Relaxed structures: Ga2PAs

In Ga2PAs, one As atom in 7 was replaced by S, Sb or Te. All runs used one cell of 28 atoms, in which the atoms and the lattice relaxed.

S substituting for As in Ga2PAs (R3m), 1 in 7, relaxed in PBEsol (VASP):
{"group": "R3", "cell": {"a": 10.377, "c": 19.256}, "sites": [["As", "9b", 0.0479, 0.8083, 0.5419], ["As", "9b", 0.1449, 0.4271, 0.8759], ["Ga", "3a", 0, 0, 0.0038], ["Ga", "3a", 0, 0, 0.4971], ["Ga", "9b", 0.0476, 0.809, 0.6693], ["Ga", "9b", 0.0508, 0.8124, 0.1631], ["Ga", "9b", 0.142, 0.4294, 0.0036], ["Ga", "9b", 0.1421, 0.4283, 0.4969], ["P", "3a", 0, 0, 0.3752], ["P", "9b", 0.0486, 0.81, 0.0406], ["P", "9b", 0.1445, 0.4308, 0.3751], ["S", "3a", 0, 0, 0.8745]]}

Te substituting for As in Ga2PAs (R3m), 1 in 7, relaxed in PBEsol (VASP):
{"group": "R3", "cell": {"a": 10.468, "c": 19.421}, "sites": [["As", "9b", 0.0443, 0.8092, 0.5428], ["As", "9b", 0.1445, 0.4322, 0.8752], ["Ga", "3a", 0, 0, 0.0138], ["Ga", "3a", 0, 0, 0.4967], ["Ga", "9b", 0.046, 0.8076, 0.1637], ["Ga", "9b", 0.0491, 0.8101, 0.67], ["Ga", "9b", 0.1266, 0.4075, 0.4935], ["Ga", "9b", 0.1436, 0.4298, 0.0023], ["P", "3a", 0, 0, 0.3748], ["P", "9b", 0.0488, 0.8079, 0.0423], ["P", "9b", 0.1427, 0.4273, 0.3733], ["Te", "3a", 0, 0, 0.8752]]}

Te substituting for As in Ga2PAs (R3m), 1 in 7, relaxed in PBE (GPAW):
{"group": "R3", "cell": {"a": 10.676, "c": 19.821}, "sites": [["As", "9b", 0.0445, 0.8094, 0.5427], ["As", "9b", 0.1444, 0.4321, 0.8752], ["Ga", "3a", 0, 0, 0.0132], ["Ga", "3a", 0, 0, 0.4968], ["Ga", "9b", 0.0461, 0.8078, 0.1638], ["Ga", "9b", 0.0491, 0.81, 0.6699], ["Ga", "9b", 0.127, 0.4081, 0.4937], ["Ga", "9b", 0.1435, 0.4298, 0.0022], ["P", "3a", 0, 0, 0.3749], ["P", "9b", 0.0488, 0.808, 0.0424], ["P", "9b", 0.1427, 0.4273, 0.3735], ["Te", "3a", 0, 0, 0.875]]}
